Trigonal Li3Mg5 from first principles

Li3Mg5 was built from Li3Ag5 (P3m1; itself made from Ag by substitution) by replacing Ag by Mg.

VASP relaxed the cell in PBE, with PBE PAW potentials (Li_sv, Mg), a 520 eV cutoff, Gaussian smearing of 0.1 eV. A copy was also relaxed with the machine-learned potential PET-OMat-S.

Computing times, on virtual CPUs of a shared server
Method | k-points | One run
PBE (VASP) | 14×14×2 | 4.1 min on 1 CPU
rSCAN (VASP) | 14×14×2 | 9.4 min on 2 CPUs
PET-OMat-S | n/a | under 1 s on 1 CPU
One run is the wall time to compute the 8-atom cell from scratch, at fixed geometry with those k-points, plus any analysis of its bands, orbitals and charges, which differs between methods.

The density of states is a broadened average over interpolated bands, and can be 20% or more from the value at the Fermi level itself.

The crystal is trigonal (P3m1). Its primitive cell in extended XYZ format, in Å:
8
Lattice="3.155 0 0 -1.5775 2.7323 0 0 0 20.2331" pbc="T T T"
Li 0 1.822 1.238
Li 1.577 0.911 13.949
Li 0 1.822 16.418
Mg 1.577 0.911 3.691
Mg 0 1.822 6.297
Mg 1.577 0.911 8.885
Mg 0 1.822 11.495
Mg 1.577 0.911 18.96

Formation energy (eV/atom): PBE gives −0.022, PET-OMat-S gives −0.021
Volume per atom (Å³): PBE gives 21.80, PET-OMat-S gives 21.60
Bulk modulus (GPa): PET-OMat-S gives 25
Density of states at E_F (states/eV per atom): PBE gives 0.42

It has no band gap in PBE, and the states at the Fermi level are mainly Mg p, Mg s and Li p.

At 0 K, PET-OMat-S finds no imaginary vibration in a supercell of 32 atoms.